Relaxed structures: CaMoO4

The outermost plane of O on both faces of a (001) film of CaMoO4 was replaced by S or Se. The film has 18 atoms in its cell. They relaxed, at the in-plane lattice that an earlier step gave it.

A (001) film of CaMoO4, about 8 Å thick, relaxed in PBEsol (Quantum ESPRESSO):
18
Lattice="5.2103 0 0 0 5.2103 0 0 0 20.5917" pbc="T T F"
O 1.152 1.736 6.556
O 4.058 3.474 6.556
Mo 0 2.605 7.546
Ca 2.605 0 7.58
O 4.31 1.305 8.434
O 0.9 3.905 8.434
O 1.74 1.376 9.339
O 3.47 3.834 9.339
Ca 0 0 10.296
Mo 2.605 2.605 10.296
O 3.834 1.74 11.252
O 1.376 3.47 11.252
O 1.305 0.9 12.158
O 3.905 4.31 12.158
Mo 2.605 0 13.046
Ca 0 2.605 13.012
O 3.474 1.152 14.036
O 1.736 4.058 14.036

A (001) film of CaMoO4, about 8 Å thick, with S for the outermost O, relaxed in PBEsol (Quantum ESPRESSO):
18
Lattice="5.2103 0 0 0 5.2103 0 0 0 20.492" pbc="T T F"
S 1.333 1.636 5.844
S 3.877 3.575 5.844
Mo 0 2.605 7.25
Ca 2.605 0 7.634
O 4.367 1.358 8.245
O 0.843 3.852 8.245
O 1.77 1.333 9.329
O 3.44 3.878 9.329
Ca 0 0 10.246
Mo 2.605 2.605 10.246
O 3.878 1.77 11.163
O 1.333 3.44 11.163
O 1.358 0.843 12.247
O 3.852 4.367 12.247
Ca 0 2.605 12.858
Mo 2.605 0 13.242
S 3.575 1.333 14.648
S 1.636 3.877 14.648

A (001) film of CaMoO4, about 8 Å thick, with Se for the outermost O, relaxed in PBEsol (Quantum ESPRESSO):
18
Lattice="5.2103 0 0 0 5.2103 0 0 0 20.492" pbc="T T F"
Se 1.344 1.54 5.649
Se 3.866 3.671 5.649
Mo 0 2.605 7.181
Ca 2.605 0 7.671
O 4.353 1.388 8.203
O 0.857 3.822 8.203
O 1.761 1.328 9.344
O 3.449 3.883 9.344
Ca 0 0 10.246
Mo 2.605 2.605 10.246
O 3.883 1.761 11.148
O 1.328 3.449 11.148
O 1.388 0.857 12.289
O 3.822 4.353 12.289
Ca 0 2.605 12.821
Mo 2.605 0 13.311
Se 3.671 1.344 14.843
Se 1.54 3.866 14.843
